Relaxed structures: CaSnO2

In CaSnO2, a fraction x of the Ca atoms was replaced by Ge. Every composition used one cell of 12 atoms with 3 of these sites, and the atoms and the lattice relaxed.

GeSnO2 (Cm), relaxed in PBEsol:
{"group": "Cm", "cell": {"a": 5.212, "b": 5.212, "c": 4.522, "beta": 90.01}, "sites": [["Ge", "2a", 0.5, 0, 0.2286], ["O", "4b", 0.25, 0.25, 0.0134], ["Sn", "2a", 0.5, 0.5, 0.7447]]}
